Crystal record: LiAuCuTl (F-43m)

This crystal was built from LiAuAgAl (F-43m; itself made from AuAg2Cd by substitution) by replacing Ag by Cu, then replacing Al by Tl.

How was it computed?
We optimised the atoms and lattice with plane-wave PBEsol in VASP, keeping the symmetry. For comparison we relaxed it with the machine-learned potential PET-OMat-S.

Computing times, on virtual CPUs of a shared server
Method | k-points | One run
PBEsol (VASP) | 11×11×11 | 61 s on 1 CPU
PET-OMat-S | n/a | under 1 s on 1 CPU
One run is the wall time to compute the 4-atom cell from scratch, at fixed geometry with those k-points, plus any analysis of its bands, orbitals and charges, which differs between methods.

The density of states is a broadened average over interpolated bands, and can be 20% or more from the value at the Fermi level itself. The Fermi velocity is from interpolated bands, which at times puts it 10 to 20% too low.

Where are the atoms?
Cubic, F-43m (No. 216), with a = 6.333 Å
Li 4c (1/4, 1/4, 1/4)
Tl 4b (0, 0, 1/2)
Cu 4d (1/4, 1/4, 3/4)
Au 4a (0, 0, 0)

What is known of its stability?
At 0 K, PET-OMat-S finds no imaginary vibration in a supercell of 32 atoms.

What does the calculation predict?
Formation energy (eV/atom): PBEsol gives −0.170, PET-OMat-S gives −0.163
Volume per atom (Å³): PBEsol gives 15.87, PET-OMat-S gives 16.85
Bulk modulus (GPa): PET-OMat-S gives 65
Density of states at E_F (states/eV per atom): PBEsol gives 0.27
Mean Fermi velocity (10⁵ m/s): PBEsol gives 11.8

It has no band gap in PBEsol.